Trigonal Be2BVO6 from first principles

Be2BVO6 was derived from Mg2BVO6 (R3; itself made from ZnGeO3 by substitution) by replacing Mg by Be.

We optimised the atoms and lattice with plane-wave PBEsol in Quantum ESPRESSO, keeping the symmetry. We then ran the hybrid HSE03 (VASP) on the result. For comparison we relaxed it with the machine-learned potential PET-OMat-S.

Computing times, on virtual CPUs of a shared server
Method | k-points | One run
PBEsol (Quantum ESPRESSO) | 6×6×6 | 2.7 min on 2 CPUs
HSE03 (VASP) | 3×3×3 | not given
PET-OMat-S | n/a | under 1 s on 1 CPU
One run is the wall time to compute the 10-atom cell from scratch, at fixed geometry with those k-points, plus any analysis of its bands, orbitals and charges, which differs between methods.

In PBEsol, the valence edge lies off the points of symmetry and was only roughly located, which at times puts the hole mass 10% or more off.

data_Be2BVO6
_symmetry_space_group_name_H-M 'R3'
_symmetry_Int_Tables_number 146
_cell_length_a 4.581
_cell_length_b 4.581
_cell_length_c 14.416
_cell_angle_alpha 90
_cell_angle_beta 90
_cell_angle_gamma 120
loop_
_atom_site_label
_atom_site_fract_x
_atom_site_fract_y
_atom_site_fract_z
B1 0 0 0.9108
O1 0.018 0.3333 0.0822
O2 0.6607 0.0258 0.2439
Be1 0 0 0.3837
Be2 0 0 0.5901
V1 0 0 0.1371

Be has 3 O at 1.56 to 1.59 Å; V has 3 O at 1.68 Å; B has 3 O at 1.40 Å.

At 0 K, PET-OMat-S finds no imaginary vibration in a supercell of 80 atoms.

Property | Method and value
Band gap (eV) | PBEsol gives 2.99, HSE03 gives 4.20
Formation energy (eV/atom) | PBEsol gives −2.385
Volume per atom (Å³) | PBEsol gives 8.73, PET-OMat-S gives 9.49
Bulk modulus (GPa) | PET-OMat-S gives 54
Harmonic-mean hole mass (m_e) | PBEsol gives 1.81

In PBEsol the gap is indirect; the valence edge is mainly O p; the conduction edge is mainly V d.